Relaxed structures: MnPtSe4

In MnPtSe4, a fraction x of the Se atoms was replaced by S. Every composition used one cell of 6 atoms with 4 of these sites, and the atoms and the lattice relaxed.

MnPtSe4 (P2/m), spin-polarized, relaxed in rev-vdW-DF2 (VASP):
{"group": "P2/m", "cell": {"a": 5.297, "b": 3.664, "c": 6.349, "beta": 90.11}, "sites": [["Mn", "1a", 0, 0, 0], ["Pt", "1f", 0, 0.5, 0.5], ["Se", "2m", 0.2534, 0, 0.6751], ["Se", "2n", 0.2531, 0.5, 0.161]]}

MnPtSe4 (P2/m), spin-polarized, relaxed in SCAN+rVV10 (VASP):
{"group": "P2/m", "cell": {"a": 5.539, "b": 3.652, "c": 6.283, "beta": 90.41}, "sites": [["Mn", "1a", 0, 0, 0], ["Pt", "1f", 0, 0.5, 0.5], ["Se", "2m", 0.2423, 0, 0.666], ["Se", "2n", 0.2432, 0.5, 0.1668]]}

MnPtSe3S (Pm), spin-polarized, relaxed in rev-vdW-DF2 (VASP):
{"group": "Pm", "cell": {"a": 5.288, "b": 3.614, "c": 6.248, "beta": 90.1}, "sites": [["Mn", "1a", 0.0063, 0, 0.9889], ["Pt", "1b", 0.0053, 0.5, 0.5063], ["S", "1a", 0.2363, 0, 0.6757], ["Se", "1a", 0.7551, 0, 0.3255], ["Se", "1b", 0.2596, 0.5, 0.161], ["Se", "1b", 0.7373, 0.5, 0.8425]]}

MnPtSe2S2 (P2/m), spin-polarized, not the ground state, relaxed in rev-vdW-DF2 (VASP):
{"group": "P2/m", "cell": {"a": 5.279, "b": 3.565, "c": 6.148, "beta": 90.56}, "sites": [["Mn", "1a", 0, 0, 0], ["Pt", "1f", 0, 0.5, 0.5], ["S", "2m", 0.2264, 0, 0.6767], ["Se", "2n", 0.2695, 0.5, 0.1591]]}

MnPtSe2S2 (P2/m), spin-polarized, not the ground state, relaxed in SCAN+rVV10 (VASP):
{"group": "P2/m", "cell": {"a": 5.68, "b": 3.535, "c": 6.057, "beta": 90.28}, "sites": [["Mn", "1a", 0, 0, 0], ["Pt", "1f", 0, 0.5, 0.5], ["S", "2m", 0.2123, 0, 0.6694], ["Se", "2n", 0.252, 0.5, 0.1622]]}

MnPtSeS3 (Pm), spin-polarized, not the ground state, relaxed in rev-vdW-DF2 (VASP) (doubtful: it relaxed to a cell whose proportions differ from the given one's by over 8%):
{"group": "Pm", "cell": {"a": 5.182, "b": 3.518, "c": 6.079, "beta": 90.06}, "sites": [["Mn", "1a", 0.9882, 0, 0.9905], ["Pt", "1b", 0.9983, 0.5, 0.5053], ["S", "1a", 0.2401, 0, 0.6764], ["S", "1a", 0.7646, 0, 0.3262], ["S", "1b", 0.7453, 0.5, 0.8427], ["Se", "1b", 0.2635, 0.5, 0.159]]}

MnPtSeS3 (Pm), spin-polarized, not the ground state, relaxed in SCAN+rVV10 (VASP):
{"group": "Pm", "cell": {"a": 5.558, "b": 3.493, "c": 5.998, "beta": 90.19}, "sites": [["Mn", "1a", 0.9892, 0, 0.9942], ["Pt", "1b", 0.9997, 0.5, 0.5037], ["S", "1a", 0.2239, 0, 0.6711], ["S", "1a", 0.7776, 0, 0.3329], ["S", "1b", 0.7612, 0.5, 0.8367], ["Se", "1b", 0.2484, 0.5, 0.1613]]}

MnPtS4 (P2/m), spin-polarized, relaxed in r2SCAN+rVV10 (VASP):
{"group": "P2/m", "cell": {"a": 5.477, "b": 3.462, "c": 5.956, "beta": 90.28}, "sites": [["Mn", "1a", 0, 0, 0], ["Pt", "1f", 0, 0.5, 0.5], ["S", "2m", 0.2347, 0, 0.6705], ["S", "2n", 0.2347, 0.5, 0.1626]]}

MnPtS4 (P2/m), spin-polarized, relaxed in SCAN+rVV10 (VASP):
{"group": "P2/m", "cell": {"a": 5.531, "b": 3.449, "c": 5.935, "beta": 90.19}, "sites": [["Mn", "1a", 0, 0, 0], ["Pt", "1f", 0, 0.5, 0.5], ["S", "2m", 0.2296, 0, 0.3324], ["S", "2n", 0.2309, 0.5, 0.8385]]}
